Relaxed structures: TaNbRu

In TaNbRu, every Ta atom was replaced by Ti, V or Zr. Each began in the structure of TaNbRu, and the atoms and the lattice relaxed within its symmetry.

TaNbRu (I4mm), relaxed in PBEsol (our DFT code):
{"group": "I4mm", "cell": {"a": 3.178, "c": 9.619}, "sites": [["Nb", "2a", 0, 0, 0.3366], ["Ru", "2a", 0, 0, 0.0011], ["Ta", "2a", 0, 0, 0.6624]]}

TaNbRu (I4mm), relaxed in mBEEF (VASP):
{"group": "I4mm", "cell": {"a": 3.168, "c": 9.633}, "sites": [["Nb", "2a", 0, 0, 0.3357], ["Ru", "2a", 0, 0, 0.0015], ["Ta", "2a", 0, 0, 0.6628]]}

TaNbRu (I4mm), relaxed in r2SCAN+SOC (our DFT code):
{"group": "I4mm", "cell": {"a": 3.188, "c": 9.744}, "sites": [["Nb", "2a", 0, 0, 0.3363], ["Ru", "2a", 0, 0, 0.0016], ["Ta", "2a", 0, 0, 0.6621]]}

TaNbRu (I4mm), relaxed in HISS (our DFT code):
{"group": "I4mm", "cell": {"a": 3.158, "c": 9.811}, "sites": [["Nb", "2a", 0, 0, 0.3362], ["Ru", "2a", 0, 0, 0.0014], ["Ta", "2a", 0, 0, 0.6623]]}

TaNbRu (I4mm), relaxed in HSE06 (our DFT code):
{"group": "I4mm", "cell": {"a": 3.171, "c": 9.761}, "sites": [["Nb", "2a", 0, 0, 0.3359], ["Ru", "2a", 0, 0, 0.0012], ["Ta", "2a", 0, 0, 0.6628]]}

TiNbRu (I4mm), relaxed in PBEsol (our DFT code):
{"group": "I4mm", "cell": {"a": 3.093, "c": 9.676}, "sites": [["Nb", "2a", 0, 0, 0.3388], ["Ru", "2a", 0, 0, 0.002], ["Ti", "2a", 0, 0, 0.6592]]}

TiNbRu (I4mm), relaxed in mBEEF (VASP):
{"group": "I4mm", "cell": {"a": 3.097, "c": 9.742}, "sites": [["Nb", "2a", 0, 0, 0.3398], ["Ru", "2a", 0, 0, 0.0011], ["Ti", "2a", 0, 0, 0.6591]]}

TiNbRu (I4mm), relaxed in r2SCAN+SOC (our DFT code):
{"group": "I4mm", "cell": {"a": 3.112, "c": 9.783}, "sites": [["Nb", "2a", 0, 0, 0.3394], ["Ru", "2a", 0, 0, 0.0019], ["Ti", "2a", 0, 0, 0.6586]]}

TiNbRu (I4mm), relaxed in HSE06 (our DFT code):
{"group": "I4mm", "cell": {"a": 3.089, "c": 9.805}, "sites": [["Nb", "2a", 0, 0, 0.3397], ["Ru", "2a", 0, 0, 0.002], ["Ti", "2a", 0, 0, 0.6583]]}

NbVRu (I4mm), relaxed in PBEsol (our DFT code):
{"group": "I4mm", "cell": {"a": 3.067, "c": 9.314}, "sites": [["Nb", "2a", 0, 0, 0.3314], ["Ru", "2a", 0, 0, 0.0049], ["V", "2a", 0, 0, 0.6637]]}

NbVRu (I4mm), relaxed in mBEEF (VASP):
{"group": "I4mm", "cell": {"a": 3.067, "c": 9.363}, "sites": [["Nb", "2a", 0, 0, 0.3316], ["Ru", "2a", 0, 0, 0.0048], ["V", "2a", 0, 0, 0.6636]]}

NbVRu (I4mm), relaxed in r2SCAN+SOC (our DFT code):
{"group": "I4mm", "cell": {"a": 3.084, "c": 9.405}, "sites": [["Nb", "2a", 0, 0, 0.3317], ["Ru", "2a", 0, 0, 0.0053], ["V", "2a", 0, 0, 0.663]]}

NbVRu (I4mm), relaxed in HSE06 (our DFT code):
{"group": "I4mm", "cell": {"a": 3.067, "c": 9.38}, "sites": [["Nb", "2a", 0, 0, 0.3316], ["Ru", "2a", 0, 0, 0.0058], ["V", "2a", 0, 0, 0.6625]]}

ZrNbRu (I4mm), relaxed in PBEsol (our DFT code):
{"group": "I4mm", "cell": {"a": 3.198, "c": 10.136}, "sites": [["Nb", "2a", 0, 0, 0.3452], ["Ru", "2a", 0, 0, 0.9946], ["Zr", "2a", 0, 0, 0.6602]]}

ZrNbRu (I4mm), relaxed in mBEEF (VASP):
{"group": "I4mm", "cell": {"a": 3.2, "c": 10.234}, "sites": [["Nb", "2a", 0, 0, 0.3461], ["Ru", "2a", 0, 0, 0.9937], ["Zr", "2a", 0, 0, 0.6602]]}

ZrNbRu (I4mm), relaxed in r2SCAN+SOC (our DFT code):
{"group": "I4mm", "cell": {"a": 3.22, "c": 10.269}, "sites": [["Nb", "2a", 0, 0, 0.3458], ["Ru", "2a", 0, 0, 0.9944], ["Zr", "2a", 0, 0, 0.6598]]}

ZrNbRu (I4mm), relaxed in HISS (our DFT code):
{"group": "I4mm", "cell": {"a": 3.192, "c": 10.306}, "sites": [["Nb", "2a", 0, 0, 0.3462], ["Ru", "2a", 0, 0, 0.9945], ["Zr", "2a", 0, 0, 0.6593]]}

ZrNbRu (I4mm), relaxed in HSE06 (our DFT code):
{"group": "I4mm", "cell": {"a": 3.197, "c": 10.286}, "sites": [["Nb", "2a", 0, 0, 0.3459], ["Ru", "2a", 0, 0, 0.9946], ["Zr", "2a", 0, 0, 0.6596]]}

ZrNbRu (I4mm), held on the lattice of TaNbRu, relaxed in r2SCAN (our DFT code):
{"group": "I4mm", "cell": {"a": 3.19, "c": 9.734}, "sites": [["Nb", "2a", 0, 0, 0.3434], ["Ru", "2a", 0, 0, 0.9958], ["Zr", "2a", 0, 0, 0.6609]]}

ZrNbRu (I4mm), held on the lattice of TaNbRu, relaxed in PBEsol (our DFT code):
{"group": "I4mm", "cell": {"a": 3.179, "c": 9.619}, "sites": [["Nb", "2a", 0, 0, 0.3427], ["Ru", "2a", 0, 0, 0.996], ["Zr", "2a", 0, 0, 0.6613]]}

ZrNbRu (I4mm), held on the lattice of TaNbRu, relaxed in mBEEF (VASP):
{"group": "I4mm", "cell": {"a": 3.168, "c": 9.634}, "sites": [["Nb", "2a", 0, 0, 0.3432], ["Ru", "2a", 0, 0, 0.9954], ["Zr", "2a", 0, 0, 0.6614]]}

ZrNbRu (I4mm), held on the lattice of TaNbRu, relaxed in r2SCAN+SOC (our DFT code):
{"group": "I4mm", "cell": {"a": 3.188, "c": 9.745}, "sites": [["Nb", "2a", 0, 0, 0.3434], ["Ru", "2a", 0, 0, 0.9957], ["Zr", "2a", 0, 0, 0.6609]]}

ZrNbRu (I4mm), held on the lattice of TaNbRu, relaxed in HSE06 (our DFT code):
{"group": "I4mm", "cell": {"a": 3.171, "c": 9.761}, "sites": [["Nb", "2a", 0, 0, 0.3438], ["Ru", "2a", 0, 0, 0.9959], ["Zr", "2a", 0, 0, 0.6604]]}
